Computed properties of Sc2ZrMg (Pmm2)

Sc2ZrMg was derived from Sc2ZrIn (Pmm2) by replacing In by Mg.

Our DFT code relaxed the cell in r2SCAN, with our DFT code's soft PAW datasets, plane waves to 500 eV, Gaussian smearing of 0.1 eV. A copy was also relaxed with PBEsol (our DFT code).

Computing times, on virtual CPUs of a shared AMD EPYC server
Method | k-points | One run
r2SCAN (our DFT code) | 12×9×6 | 80 s on 1 CPU
PBEsol (our DFT code) | 12×9×6 | 41 s on 1 CPU
r2SCAN+SOC (our DFT code) | 12×9×6 | 2.4 min on 1 CPU
OFR2 (VASP) | 12×9×6 | not given
HSE06 (our DFT code) | 10×7×5 | 1.7 min on 2 CPUs
HISS (our DFT code) | 10×7×5 | 1.8 min on 2 CPUs
One run is the wall time to compute the 4-atom cell from scratch, at fixed geometry with those k-points, plus any analysis of its bands, orbitals and charges, which differs between methods.

The plasma energy is the unscreened one, from the bands' slopes on the Fermi surface, which was sampled on a fine grid of its own, and not on the k-mesh. It is not the plasmon's energy, which is shifted by transitions between bands. Among metals that have been measured, Drude fits to optical data mostly come within 10% of such values for simple and noble metals. They are up to about 40% lower for transition metals and their compounds, and lower still for strongly correlated ones. The mean over directions is a root mean square. The resistivity is only the part that phonons cause in a perfect, ordered crystal, by the Boltzmann equation with harmonic phonons and no thermal expansion. In tests, half of 74 compounds measured 1.1 to 2 times r2SCAN's value, or 1.2 to 2.1 times PBEsol's, in part from their defects. A quarter measured more, carbides often several times as much, and a few about a third less than was computed. With a mean free path under about 3 nm a real metal's resistivity begins to saturate. That is left out, and may be why PBEsol puts titanium's and vanadium's about 25% high. Vanadium's is 60% high in r2SCAN, which makes its coupling too strong. The mean over directions is the inverse of the mean conductivity, and is near a polycrystal's value.

data_Sc2ZrMg
_symmetry_space_group_name_H-M 'Pmm2'
_symmetry_Int_Tables_number 25
_cell_length_a 3.233
_cell_length_b 4.539
_cell_length_c 6.464
_cell_angle_alpha 90
_cell_angle_beta 90
_cell_angle_gamma 90
loop_
_atom_site_label
_atom_site_fract_x
_atom_site_fract_y
_atom_site_fract_z
Sc1 0 0 0.0036
Sc2 0.5 0.5 0.2613
Zr1 0 0 0.4876
Mg1 0.5 0.5 0.7462

Formation energy (eV/atom): r2SCAN gives 0.048, PBEsol gives 0.046
Volume per atom (Å³): r2SCAN gives 23.71, PBEsol gives 22.68
Resistivity from phonons at 300 K (mean over directions), in μΩ cm: r2SCAN gives 114.3, PBEsol gives 79.3
Drude plasma energy (mean over directions), in eV: r2SCAN gives 2.68, PBEsol gives 2.84

It has no band gap in r2SCAN, and the states at the Fermi level are mainly Sc d and Zr d. It has none in HSE06 or HISS either.

At 0 K, r2SCAN finds no imaginary vibration in a supercell of 96 atoms. In r2SCAN it is unstable against its elements.